Orthorhombic LaYAl2O6 from first principles

LaYAl2O6 was derived from LaAlO3 (Imma) by replacing 50% of the La by Y in an ordered pattern, then rearranging the Y and La atoms into a pattern of space group Pmma.

r2SCAN: meta-GGA DFT (VASP), gave the structure
HSE06: hybrid DFT (VASP), at the r2SCAN geometry

Computing times, on virtual CPUs of a shared Intel Xeon server
Method | k-points | One run
r2SCAN (VASP) | 4×4×3 | 4.9 min on 4 CPUs
TPSS (VASP) | 4×4×3 | 7.6 min on 2 CPUs
HSE06 (VASP) | 3×2×2 | 7.4 min on 16 CPUs
One run is the wall time to compute the 20-atom cell from scratch, at fixed geometry with those k-points, plus any analysis of its bands, orbitals and charges, which differs between methods.

A machine-learned potential finds that this structure, once disturbed, distorts and gains at least 7 meV per atom.

Band gap (eV): r2SCAN gives 4.49, HSE06 gives 5.50
Formation energy (eV/atom): r2SCAN gives −3.664
Volume per atom (Å³): r2SCAN gives 10.51
Harmonic-mean electron mass (m_e): r2SCAN gives 0.723

In r2SCAN the gap is indirect; the valence edge is mainly O p; the conduction edge is mainly Y d and La d.

At 0 K, the machine-learned potential MACE-MPA-0 finds it unstable, with imaginary vibration at the zone centre (down to 100i cm⁻¹). In r2SCAN another ordering, of space group Pmma, lies 4 meV/atom lower.

The crystal is orthorhombic (Pmma). Its primitive cell in POSCAR format:
LaYAl2O6
1.0
5.2891 0 0
0 -5.3237 0
0 0 -7.4673
O Al Y La
12 4 2 2
Direct
0.2356 0.7645 0.5364
0.7464 0.2552 0.0364
0.2356 0.2552 0.0364
0.7464 0.7645 0.5364
0.2356 0.7645 0.9636
0.7464 0.2552 0.4636
0.7464 0.7645 0.9636
0.2356 0.2552 0.4636
0.491 0.9514 0.25
0.991 0.4323 0.75
0.991 0.5875 0.25
0.491 0.0683 0.75
0.991 0.5099 0
0.491 0.0099 0.5
0.491 0.0099 0
0.991 0.5099 0.5
0.991 0.0024 0.75
0.991 0.0173 0.25
0.491 0.5063 0.25
0.491 0.5135 0.75